Relaxed structures: ZnPb3O4

A uniaxial stress strained ZnPb3O4 along [100]. Positive strain is tensile. Indices refer to the conventional cell of the ordered crystal (P4mm). The atoms and the rest of the lattice relaxed, so that the only stress is the imposed one.

ZnPb3O4 (P4mm), relaxed in PBE+D3 (Quantum ESPRESSO):
{"group": "P4mm", "cell": {"a": 4.019, "c": 9.183}, "sites": [["O", "2c", 0, 0.5, 0.5337], ["O", "2c", 0, 0.5, 0.9909], ["Pb", "1a", 0, 0, 0.1182], ["Pb", "1b", 0.5, 0.5, 0.4008], ["Pb", "1b", 0.5, 0.5, 0.8577], ["Zn", "1a", 0, 0, 0.5742]]}

ZnPb3O4 (P4mm), relaxed in r2SCAN+rVV10 (VASP):
{"group": "P4mm", "cell": {"a": 3.971, "c": 9.086}, "sites": [["O", "2c", 0, 0.5, 0.535], ["O", "2c", 0, 0.5, 0.99], ["Pb", "1a", 0, 0, 0.1179], ["Pb", "1b", 0.5, 0.5, 0.4023], ["Pb", "1b", 0.5, 0.5, 0.8562], ["Zn", "1a", 0, 0, 0.5735]]}

ZnPb3O4 (P4mm), relaxed in revPBE+D3(BJ) (SIESTA):
{"group": "P4mm", "cell": {"a": 4.076, "c": 8.686}, "sites": [["O", "2c", 0, 0.5, 0.54], ["O", "2c", 0, 0.5, 0.9886], ["Pb", "1a", 0, 0, 0.1224], ["Pb", "1b", 0.5, 0.5, 0.3965], ["Pb", "1b", 0.5, 0.5, 0.8447], ["Zn", "1a", 0, 0, 0.5792]]}

ZnPb3O4 (P4mm), -0.5% uniaxial strain along [100], relaxed in PBE+D3(BJ) (VASP):
{"group": "Pmm2", "cell": {"a": 3.998, "b": 4.037, "c": 9.105}, "sites": [["O", "1b", 0, 0.5, 0.5362], ["O", "1b", 0, 0.5, 0.9916], ["O", "1c", 0.5, 0, 0.5338], ["O", "1c", 0.5, 0, 0.989], ["Pb", "1a", 0, 0, 0.1188], ["Pb", "1d", 0.5, 0.5, 0.4007], ["Pb", "1d", 0.5, 0.5, 0.8553], ["Zn", "1a", 0, 0, 0.5747]]}

ZnPb3O4 (P4mm), -0.5% uniaxial strain along [100], relaxed in r2SCAN+rVV10 (VASP):
{"group": "Pmm2", "cell": {"a": 3.952, "b": 3.989, "c": 9.089}, "sites": [["O", "1b", 0, 0.5, 0.5362], ["O", "1b", 0, 0.5, 0.9912], ["O", "1c", 0.5, 0, 0.5338], ["O", "1c", 0.5, 0, 0.9887], ["Pb", "1a", 0, 0, 0.1179], ["Pb", "1d", 0.5, 0.5, 0.4024], ["Pb", "1d", 0.5, 0.5, 0.8562], ["Zn", "1a", 0, 0, 0.5736]]}

ZnPb3O4 (P4mm), -0.5% uniaxial strain along [100], relaxed in revPBE+D3(BJ) (SIESTA):
{"group": "Pmm2", "cell": {"a": 4.056, "b": 4.099, "c": 8.675}, "sites": [["O", "1b", 0, 0.5, 0.5414], ["O", "1b", 0, 0.5, 0.9903], ["O", "1c", 0.5, 0, 0.5385], ["O", "1c", 0.5, 0, 0.987], ["Pb", "1a", 0, 0, 0.1225], ["Pb", "1d", 0.5, 0.5, 0.3963], ["Pb", "1d", 0.5, 0.5, 0.8446], ["Zn", "1a", 0, 0, 0.5793]]}

ZnPb3O4 (P4mm), +0.5% uniaxial strain along [100], relaxed in PBE+D3(BJ) (VASP):
{"group": "Pmm2", "cell": {"a": 4.0, "b": 4.038, "c": 9.096}, "sites": [["O", "1b", 0, 0.5, 0.0084], ["O", "1b", 0, 0.5, 0.4638], ["O", "1c", 0.5, 0, 0.011], ["O", "1c", 0.5, 0, 0.4661], ["Pb", "1a", 0, 0, 0.8811], ["Pb", "1d", 0.5, 0.5, 0.1448], ["Pb", "1d", 0.5, 0.5, 0.5993], ["Zn", "1a", 0, 0, 0.4255]]}

ZnPb3O4 (P4mm), +0.5% uniaxial strain along [100], relaxed in r2SCAN+rVV10 (VASP):
{"group": "Pmm2", "cell": {"a": 3.952, "b": 3.991, "c": 9.086}, "sites": [["O", "1b", 0, 0.5, 0.0087], ["O", "1b", 0, 0.5, 0.4638], ["O", "1c", 0.5, 0, 0.0113], ["O", "1c", 0.5, 0, 0.4662], ["Pb", "1a", 0, 0, 0.8821], ["Pb", "1d", 0.5, 0.5, 0.1438], ["Pb", "1d", 0.5, 0.5, 0.5976], ["Zn", "1a", 0, 0, 0.4264]]}

ZnPb3O4 (P4mm), +0.5% uniaxial strain along [100], relaxed in revPBE+D3(BJ) (SIESTA):
{"group": "Pmm2", "cell": {"a": 4.055, "b": 4.097, "c": 8.678}, "sites": [["O", "1b", 0, 0.5, 0.0097], ["O", "1b", 0, 0.5, 0.4585], ["O", "1c", 0.5, 0, 0.0131], ["O", "1c", 0.5, 0, 0.4615], ["Pb", "1a", 0, 0, 0.8775], ["Pb", "1d", 0.5, 0.5, 0.1554], ["Pb", "1d", 0.5, 0.5, 0.6036], ["Zn", "1a", 0, 0, 0.4207]]}

ZnPb3O4 (P4mm), +1% uniaxial strain along [100], relaxed in PBE+D3(BJ) (VASP):
{"group": "Pmm2", "cell": {"a": 3.981, "b": 4.058, "c": 9.092}, "sites": [["O", "1b", 0, 0.5, 0.0071], ["O", "1b", 0, 0.5, 0.4627], ["O", "1c", 0.5, 0, 0.0123], ["O", "1c", 0.5, 0, 0.4673], ["Pb", "1a", 0, 0, 0.8811], ["Pb", "1d", 0.5, 0.5, 0.1448], ["Pb", "1d", 0.5, 0.5, 0.5993], ["Zn", "1a", 0, 0, 0.4254]]}

ZnPb3O4 (P4mm), +1% uniaxial strain along [100], relaxed in PBE+D3 (Quantum ESPRESSO):
{"group": "Pmm2", "cell": {"a": 3.98, "b": 4.059, "c": 9.177}, "sites": [["O", "1b", 0, 0.5, 0.0067], ["O", "1b", 0, 0.5, 0.4639], ["O", "1c", 0.5, 0, 0.0118], ["O", "1c", 0.5, 0, 0.4685], ["Pb", "1a", 0, 0, 0.8819], ["Pb", "1d", 0.5, 0.5, 0.1425], ["Pb", "1d", 0.5, 0.5, 0.599], ["Zn", "1a", 0, 0, 0.4257]]}

ZnPb3O4 (P4mm), +1% uniaxial strain along [100], relaxed in r2SCAN+rVV10 (VASP):
{"group": "Pmm2", "cell": {"a": 3.934, "b": 4.011, "c": 9.082}, "sites": [["O", "1b", 0, 0.5, 0.0074], ["O", "1b", 0, 0.5, 0.4625], ["O", "1c", 0.5, 0, 0.0126], ["O", "1c", 0.5, 0, 0.4674], ["Pb", "1a", 0, 0, 0.8821], ["Pb", "1d", 0.5, 0.5, 0.1438], ["Pb", "1d", 0.5, 0.5, 0.5976], ["Zn", "1a", 0, 0, 0.4265]]}

ZnPb3O4 (P4mm), +1% uniaxial strain along [100], relaxed in revPBE+D3(BJ) (SIESTA):
{"group": "Pmm2", "cell": {"a": 4.038, "b": 4.117, "c": 8.669}, "sites": [["O", "1b", 0, 0.5, 0.0082], ["O", "1b", 0, 0.5, 0.4573], ["O", "1c", 0.5, 0, 0.0145], ["O", "1c", 0.5, 0, 0.4628], ["Pb", "1a", 0, 0, 0.8775], ["Pb", "1d", 0.5, 0.5, 0.1554], ["Pb", "1d", 0.5, 0.5, 0.6037], ["Zn", "1a", 0, 0, 0.4206]]}

ZnPb3O4 (P4mm), +1% uniaxial strain along [100], other dimensions held, relaxed in PBE+D3(BJ) (VASP):
{"group": "Pmm2", "cell": {"a": 4.018, "b": 4.058, "c": 9.101}, "sites": [["O", "1b", 0, 0.5, 0.0081], ["O", "1b", 0, 0.5, 0.4639], ["O", "1c", 0.5, 0, 0.0109], ["O", "1c", 0.5, 0, 0.4663], ["Pb", "1a", 0, 0, 0.8817], ["Pb", "1d", 0.5, 0.5, 0.1438], ["Pb", "1d", 0.5, 0.5, 0.5986], ["Zn", "1a", 0, 0, 0.4267]]}

ZnPb3O4 (P4mm), +1% uniaxial strain along [100], other dimensions held, relaxed in r2SCAN+rVV10 (VASP):
{"group": "Pmm2", "cell": {"a": 3.972, "b": 4.011, "c": 9.087}, "sites": [["O", "1b", 0, 0.5, 0.0085], ["O", "1b", 0, 0.5, 0.4639], ["O", "1c", 0.5, 0, 0.0111], ["O", "1c", 0.5, 0, 0.4663], ["Pb", "1a", 0, 0, 0.8827], ["Pb", "1d", 0.5, 0.5, 0.1429], ["Pb", "1d", 0.5, 0.5, 0.5968], ["Zn", "1a", 0, 0, 0.4277]]}

ZnPb3O4 (P4mm), +1% uniaxial strain along [100], other dimensions held, relaxed in revPBE+D3(BJ) (SIESTA):
{"group": "Pmm2", "cell": {"a": 4.076, "b": 4.117, "c": 8.681}, "sites": [["O", "1b", 0, 0.5, 0.0099], ["O", "1b", 0, 0.5, 0.4586], ["O", "1c", 0.5, 0, 0.013], ["O", "1c", 0.5, 0, 0.4612], ["Pb", "1a", 0, 0, 0.8785], ["Pb", "1d", 0.5, 0.5, 0.1547], ["Pb", "1d", 0.5, 0.5, 0.6026], ["Zn", "1a", 0, 0, 0.4216]]}
